Sc3Pd2Au (P4/mmm)

This crystal was derived from Sc3Pd2Ni (P4/mmm) by replacing Ni by Au.

Method
Structure relaxed by r2SCAN in our DFT code. Relaxed separately: PBEsol (our DFT code).

Computing times, on virtual CPUs of a shared AMD EPYC server
Method | k-points | One run
r2SCAN (our DFT code) | 11×11×4 | 46 s on 1 CPU
PBEsol (our DFT code) | 11×11×4 | 25 s on 1 CPU
mBEEF (VASP) | 11×11×4 | not given
r2SCAN+rVV10 (our DFT code) | 11×11×4 | 25 s on 1 CPU
HSE06 (our DFT code) | 9×9×3 | 35 s on 4 CPUs
PBEsol+DMFT (w2dynamics) | 12×12×4 | not given
One run is the wall time to compute the 6-atom cell from scratch, at fixed geometry with those k-points, plus any analysis of its bands, orbitals and charges, which differs between methods. DMFT's k-points and times are for primitive cells, which can have fewer atoms, and one run covers its bands and all the iterations of its loop.

The plasma energy is the unscreened one, from the bands' slopes on the Fermi surface, which was sampled on a fine grid of its own, and not on the k-mesh. It is not the plasmon's energy, which is shifted by transitions between bands. Among metals that have been measured, Drude fits to optical data mostly come within 10% of such values for simple and noble metals. They are up to about 40% lower for transition metals and their compounds, and lower still for strongly correlated ones. The mean over directions is a root mean square. Spin-orbit coupling can matter with Au: in tests on metals with 5d elements, it lowered the plasma energy by 5% typically and 17% at most. The resistivity is only the part that phonons cause in a perfect, ordered crystal, by the Boltzmann equation with harmonic phonons and no thermal expansion. In tests, half of 74 compounds measured 1.1 to 2 times r2SCAN's value, or 1.2 to 2.1 times PBEsol's, in part from their defects. A quarter measured more, carbides often several times as much, and a few about a third less than was computed. Spin-orbit coupling is left out, and can matter with Au: in tests with Ta, W, Re, Ir and Pt, leaving it out put the resistivity 4 to 36% low. The mean over directions is the inverse of the mean conductivity, and is near a polycrystal's value.

Structure
data_Sc3Pd2Au
_symmetry_space_group_name_H-M 'P4/mmm'
_symmetry_Int_Tables_number 123
_cell_length_a 3.316
_cell_length_b 3.316
_cell_length_c 10.027
_cell_angle_alpha 90
_cell_angle_beta 90
_cell_angle_gamma 90
loop_
_atom_site_label
_atom_site_fract_x
_atom_site_fract_y
_atom_site_fract_z
Sc1 0 0 0
Sc2 0 0 0.3275
Au1 0.5 0.5 0.5
Pd1 0.5 0.5 0.1627

Properties
Property | r2SCAN | PBEsol
Formation energy (eV/atom) | −0.913 | −0.872
Volume per atom (Å³) | 18.38 | 17.92
Resistivity from phonons at 300 K (mean over directions), in μΩ cm | n/a | 21.5
Drude plasma energy (mean over directions), in eV | 6.09 | 5.88

It has no band gap in r2SCAN. It has none in HSE06 either. Dynamical mean-field theory (PBEsol+DMFT in w2dynamics; U = 5.1 eV and J = 0.7 eV on Pd d) describes the paramagnet at 600 K. Such results depend on U and J. The paramagnet is a Fermi liquid. It has a mass enhancement of 1.0 and no large unscreened d moment.

Stability
At 0 K, PBEsol finds no imaginary vibration in a supercell of 192 atoms.